Crystal record: HfZr2Ag3 (I4/mmm)

HfZr2Ag3 was derived from HfZr2Zn3 (P4/mmm) by rearranging the Zr and Hf atoms into a pattern of space group I4/mmm, then replacing Zn by Ag.

Method
The geometry is from r2SCAN (VASP, 520 eV cutoff) under symmetry constraints. Values from PBEsol (GPAW) and the machine-learned potential PET-OMAD-S follow a separate relaxation.

Computing times, on virtual CPUs of a shared Intel Xeon server
Method | k-points | One run
r2SCAN (VASP) | 7×7×7 | not given
PBEsol (GPAW) | 7×7×7 | 8.9 min on 8 CPUs
PET-OMAD-S | n/a | under 1 s on 1 CPU
One run is the wall time to compute the 12-atom cell from scratch, at fixed geometry with those k-points, plus any analysis of its bands, orbitals and charges, which differs between methods.

The cell's proportions changed by 43% as it relaxed. The density of states is a broadened average over interpolated bands, and can be 20% or more from the value at the Fermi level itself.

Structure
data_HfZr2Ag3
_symmetry_space_group_name_H-M 'I4/mmm'
_symmetry_Int_Tables_number 139
_cell_length_a 4.255
_cell_length_b 4.255
_cell_length_c 25.778
_cell_angle_alpha 90
_cell_angle_beta 90
_cell_angle_gamma 90
loop_
_atom_site_label
_atom_site_fract_x
_atom_site_fract_y
_atom_site_fract_z
Ag1 0 0.5 0.0843
Ag2 0 0.5 0.25
Zr1 0 0 0
Zr2 0 0 0.5
Zr3 0 0 0.1676
Hf1 0 0 0.3336

Properties
Method | Formation energy (eV/atom) | Volume per atom (Å³) | Bulk modulus (GPa) | Density of states within 0.4 eV of E_F (states/eV per atom)
r2SCAN | 0.032 | 19.44 | n/a | 0.96
PBEsol | −0.051 | 18.79 | n/a | 0.94
PET-OMAD-S | −0.039 | 18.86 | 109 | n/a

It has no band gap in r2SCAN, and the states at the Fermi level are mainly Zr d and Hf d.

Stability
At 0 K, PET-OMAD-S finds no imaginary vibration in a supercell of 48 atoms. In r2SCAN it is unstable against its elements.